Relaxed structures: CdHgZn2S4

One point defect at a time was put into CdHgZn2S4: S vacancy (next to 1 Cd, 2 Hg and 1 Zn); Cd-on-Zn antisite (site 2 of 2); Zn-on-Cd antisite. The perfect cell has 32 atoms. Its lattice was held, and the atoms relaxed.

CdHgZn2S4 (Pm), relaxed in HSE06:
{"group": "Pm", "cell": {"a": 6.91, "b": 3.994, "c": 6.98, "beta": 109.24}, "sites": [["Cd", "1b", 0.5017, 0.5, 0.0032], ["Hg", "1a", 0.0036, 0, 0.0104], ["S", "1a", 0.131, 0, 0.3936], ["S", "1a", 0.6171, 0, 0.8533], ["S", "1b", 0.1186, 0.5, 0.8533], ["S", "1b", 0.6292, 0.5, 0.3885], ["Zn", "1a", 0.5012, 0, 0.4988], ["Zn", "1b", 0.9976, 0.5, 0.4989]]}

A neutral S vacancy (next to 1 Cd, 2 Hg and 1 Zn) in CdHgZn2S4 (Pm), 32-atom cell, relaxed in HSE06:
31
Lattice="-4.6782 0 -6.542 -2.3015 -7.9888 6.5154 -2.3015 7.9888 6.5154" pbc="T T T"
S -4.636 -0.08 -3.912
S -5.759 -5.808 -0.802
S -2.426 0.003 -0.824
S -5.759 1.814 -0.802
Hg -6.778 -3.412 -0.321
Hg -6.778 -0.582 -0.321
Zn -3.534 2.038 -0.009
Hg -6.951 -7.871 0.054
Hg -6.951 3.877 0.054
Zn -2.966 -1.997 0.22
S -6.866 -3.961 2.273
S -6.866 -0.033 2.273
S -3.623 -6.026 2.402
S -3.599 -1.997 2.445
S -3.623 2.032 2.402
S -3.595 5.992 2.377
S -6.938 4.074 2.604
Zn -4.731 -4.034 3.24
Zn -4.731 0.04 3.24
Cd -1.188 2.068 3.202
Zn -4.667 4.036 3.241
Zn -4.667 7.947 3.241
Cd -1.308 -1.997 3.67
S -4.763 -3.992 5.623
S -4.763 -0.003 5.623
S -8.07 -1.997 5.725
S -4.728 3.991 5.691
Zn -5.823 -1.997 6.437
Zn -5.835 1.956 6.506
Cd -3.474 -1.997 9.743
Cd -3.489 1.926 9.717

A neutral S vacancy (next to 1 Cd, 2 Hg and 1 Zn) in CdHgZn2S4 (Pm), 32-atom cell, relaxed in PBEsol:
31
Lattice="-4.6412 0 -6.4652 -2.2744 -7.8906 6.4326 -2.2744 7.8906 6.4326" pbc="T T T"
S -4.597 -0.09 -3.85
S -5.7 -5.75 -0.797
S -2.423 0.009 -0.825
S -5.7 1.804 -0.797
Hg -6.702 -3.376 -0.337
Hg -6.702 -0.569 -0.337
Zn -3.501 2.018 -0.013
Hg -6.912 -7.789 0.054
Hg -6.912 3.844 0.054
Zn -2.962 -1.973 0.211
S -6.785 -3.914 2.227
S -6.785 -0.031 2.227
S -3.561 5.918 2.34
S -3.593 -5.951 2.366
S -3.566 -1.973 2.419
S -3.593 2.006 2.366
S -6.871 4.035 2.582
Zn -4.677 -3.979 3.195
Zn -4.677 0.033 3.195
Cd -1.177 2.047 3.152
Zn -4.622 3.985 3.195
Zn -4.622 7.851 3.195
Cd -1.301 -1.973 3.679
S -4.705 -3.943 5.551
S -7.971 -1.973 5.643
S -4.705 -0.002 5.551
S -4.697 3.937 5.608
Zn -5.752 -1.973 6.356
Zn -5.775 1.927 6.419
Cd -3.434 -1.973 9.611
Cd -3.452 1.898 9.584

A neutral S vacancy (next to 1 Cd, 2 Hg and 1 Zn) in CdHgZn2S4 (Pm), 32-atom cell, relaxed in r2SCAN:
31
Lattice="-4.6903 0 -6.5187 -2.2875 -7.9408 6.4779 -2.2875 7.9408 6.4779" pbc="T T T"
S -4.637 -0.084 -3.886
S -5.746 -5.781 -0.81
S -2.449 0.003 -0.83
S -5.746 1.811 -0.81
Hg -6.729 -3.382 -0.347
Hg -6.729 -0.588 -0.347
Hg -6.969 -7.831 0.044
Zn -3.535 2.034 -0.017
Hg -6.969 3.861 0.044
Zn -2.977 -1.985 0.216
S -6.841 -3.941 2.247
S -6.841 -0.029 2.247
S -3.629 -5.991 2.38
S -3.6 -1.985 2.428
S -3.629 2.02 2.38
S -3.597 5.956 2.353
S -6.924 4.055 2.592
Zn -4.726 -4.009 3.223
Zn -4.726 0.039 3.223
Cd -1.195 2.061 3.171
Zn -4.664 4.013 3.214
Zn -4.664 7.899 3.214
Cd -1.309 -1.985 3.673
S -4.748 -3.971 5.59
S -4.748 0 5.59
S -4.737 3.968 5.648
S -8.035 -1.985 5.675
Zn -5.801 -1.985 6.391
Zn -5.823 1.937 6.461
Cd -3.482 1.909 9.649
Cd -3.462 -1.985 9.675

A neutral Cd-on-Zn antisite (site 2 of 2) in CdHgZn2S4 (Pm), 32-atom cell, relaxed in HSE06:
32
Lattice="-4.6782 0 -6.542 -2.3015 -7.9888 6.5154 -2.3015 7.9888 6.5154" pbc="T T T"
S -4.672 0 -4.065
S -5.695 -2.008 -0.782
S -5.695 2.008 -0.782
S -2.469 0 -0.722
Zn -3.51 -2.005 0.042
Hg -0.04 0 -0.034
Zn -3.51 2.005 0.042
S -3.479 -5.874 2.342
S -3.479 5.874 2.342
S -3.602 -1.994 2.43
S -3.602 1.994 2.43
S -6.823 -4.034 2.465
S -6.841 0 2.464
S -6.823 4.034 2.465
Zn -4.625 -3.988 3.232
Cd -8.096 -2.024 3.211
Zn -4.646 0 3.247
Cd -8.096 2.024 3.211
Zn -4.625 3.988 3.232
Cd -1.219 -2.016 3.266
Cd -1.219 2.016 3.266
S -4.745 -4.026 5.635
S -4.745 4.026 5.635
S -7.972 -1.995 5.709
S -4.751 0 5.65
S -7.972 1.995 5.709
Hg -2.374 -4.011 6.491
Zn -5.767 -2.026 6.479
Hg -2.368 0 6.482
Zn -5.767 2.026 6.479
Hg -2.374 4.011 6.491
Cd -6.903 0 9.755

A neutral Cd-on-Zn antisite (site 2 of 2) in CdHgZn2S4 (Pm), 32-atom cell, relaxed in PBEsol:
32
Lattice="-4.6412 0 -6.4652 -2.2744 -7.8906 6.4326 -2.2744 7.8906 6.4326" pbc="T T T"
S -4.627 0 -4.015
S -5.63 -1.984 -0.772
S -5.63 1.984 -0.772
S -2.461 0 -0.71
Zn -3.476 -1.983 0.046
Hg -0.051 0 -0.046
Zn -3.476 1.983 0.046
S -3.44 -5.796 2.306
S -3.44 5.796 2.306
S -6.745 -3.989 2.433
S -3.571 -1.97 2.4
S -6.764 0 2.43
S -3.571 1.97 2.4
S -6.745 3.989 2.433
Zn -4.575 -3.941 3.19
Cd -8.018 -2.001 3.16
Cd -1.212 -1.993 3.225
Zn -4.596 0 3.203
Cd -8.018 2.001 3.16
Cd -1.212 1.993 3.225
Zn -4.575 3.941 3.19
S -4.71 -3.979 5.557
S -7.88 -1.972 5.634
S -4.715 0 5.573
S -7.88 1.972 5.634
S -4.71 3.979 5.557
Hg -2.363 -3.962 6.402
Zn -5.704 -2.001 6.393
Hg -2.355 0 6.39
Zn -5.704 2.001 6.393
Hg -2.363 3.962 6.402
Cd -6.823 0 9.627

A neutral Cd-on-Zn antisite (site 2 of 2) in CdHgZn2S4 (Pm), 32-atom cell, relaxed in r2SCAN:
32
Lattice="-4.6903 0 -6.5187 -2.2875 -7.9408 6.4779 -2.2875 7.9408 6.4779" pbc="T T T"
S -4.671 0 -4.053
S -5.677 -1.998 -0.778
S -5.677 1.998 -0.778
S -2.489 0 -0.716
Hg -0.06 0 -0.054
Zn -3.514 -1.994 0.045
Zn -3.514 1.994 0.045
S -3.46 -5.829 2.318
S -3.46 5.829 2.318
S -6.793 -4.016 2.444
S -3.596 -1.982 2.416
S -6.814 0 2.44
S -3.596 1.982 2.416
S -6.793 4.016 2.444
Zn -4.613 -3.966 3.202
Cd -8.08 -2.015 3.178
Zn -4.637 0 3.218
Cd -8.08 2.015 3.178
Zn -4.613 3.966 3.202
Cd -1.217 -2.006 3.252
Cd -1.217 2.006 3.252
S -4.75 -4.006 5.589
S -4.755 0 5.607
S -4.75 4.006 5.589
S -7.938 -1.987 5.672
S -7.938 1.987 5.672
Hg -2.391 -3.988 6.447
Zn -5.753 -2.016 6.435
Hg -2.379 0 6.429
Zn -5.753 2.016 6.435
Hg -2.391 3.988 6.447
Cd -6.876 0 9.685

A neutral Zn-on-Cd antisite in CdHgZn2S4 (Pm), 32-atom cell, relaxed in HSE06:
32
Lattice="-4.6782 0 -6.542 -2.3015 -7.9888 6.5154 -2.3015 7.9888 6.5154" pbc="T T T"
S -4.503 -0.004 -4.07
S -2.434 -0.007 -0.868
S -5.69 -1.997 -0.801
S -5.696 1.963 -0.791
Zn -3.49 -1.997 -0.005
Zn -3.496 1.98 0.003
S -3.581 -5.964 2.408
S -3.575 -1.997 2.405
S -3.581 1.969 2.408
S -6.805 3.999 2.446
S -6.933 -3.889 2.534
S -6.933 -0.105 2.534
Zn -4.678 -3.972 3.243
Zn -8.125 -1.997 3.237
Cd -1.163 -1.997 3.235
Zn -4.678 -0.022 3.243
Cd -1.165 1.989 3.239
Zn -4.587 4.009 3.232
S -7.968 -1.997 5.585
S -4.735 4.001 5.647
S -4.76 -4.002 5.66
S -4.76 0.008 5.66
S -7.997 2.031 5.724
Hg -2.383 -3.974 6.544
Zn -5.785 -1.997 6.518
Hg -2.383 -0.021 6.544
Zn -5.797 2.014 6.518
Hg -2.332 4.015 6.454
Hg -2.332 7.969 6.454
S -5.723 -1.997 8.954
Zn -6.889 -0.015 9.747
Cd -3.467 2.006 9.754

A neutral Zn-on-Cd antisite in CdHgZn2S4 (Pm), 32-atom cell, relaxed in PBEsol:
32
Lattice="-4.6412 0 -6.4652 -2.2744 -7.8906 6.4326 -2.2744 7.8906 6.4326" pbc="T T T"
S -4.449 -0.007 -4.02
S -2.424 -0.007 -0.862
S -5.626 -1.973 -0.795
S -5.632 1.936 -0.785
Zn -3.456 -1.973 -0.005
Zn -3.461 1.956 0.002
S -3.55 -5.889 2.376
S -3.545 -1.973 2.372
S -3.55 1.943 2.376
S -6.724 3.952 2.413
S -6.862 -3.838 2.505
S -6.862 -0.107 2.505
Zn -4.633 -3.924 3.198
Zn -8.048 -1.973 3.19
Cd -1.156 -1.973 3.188
Zn -4.633 -0.021 3.198
Cd -1.155 1.959 3.192
Zn -4.533 3.963 3.189
S -7.874 -1.973 5.507
S -4.725 -3.954 5.582
S -4.725 0.008 5.582
S -7.906 2.01 5.648
S -4.698 3.952 5.57
Zn -5.724 -1.973 6.439
Zn -5.735 1.99 6.435
Hg -2.315 3.966 6.363
Hg -2.315 7.87 6.363
Hg -2.37 -3.924 6.458
Hg -2.37 -0.021 6.458
S -5.653 -1.973 8.842
Zn -6.808 -0.017 9.621
Cd -3.429 1.986 9.625

A neutral Zn-on-Cd antisite in CdHgZn2S4 (Pm), 32-atom cell, relaxed in r2SCAN:
32
Lattice="-4.6903 0 -6.5187 -2.2875 -7.9408 6.4779 -2.2875 7.9408 6.4779" pbc="T T T"
S -4.483 -0.007 -4.055
S -2.45 -0.007 -0.873
S -5.672 -1.985 -0.805
S -5.679 1.947 -0.793
Zn -3.494 -1.985 -0.008
Zn -3.499 1.967 0
S -3.575 -5.925 2.39
S -3.571 -1.985 2.386
S -3.575 1.954 2.39
S -6.771 3.978 2.423
S -6.915 -3.861 2.517
S -6.915 -0.11 2.517
Zn -4.675 -3.948 3.213
Zn -8.106 -1.985 3.21
Cd -1.159 -1.985 3.212
Zn -4.675 -0.022 3.213
Cd -1.158 1.97 3.217
Zn -4.57 3.988 3.204
S -7.933 -1.985 5.541
S -4.766 -3.979 5.617
S -4.766 0.009 5.617
S -4.738 3.978 5.605
S -7.966 2.024 5.685
Hg -2.339 3.991 6.403
Hg -2.339 7.921 6.403
Hg -2.396 -3.948 6.501
Zn -5.773 -1.985 6.482
Hg -2.396 -0.023 6.501
Zn -5.787 2.003 6.478
S -5.684 -1.985 8.904
Zn -6.857 -0.018 9.681
Cd -3.446 2 9.695
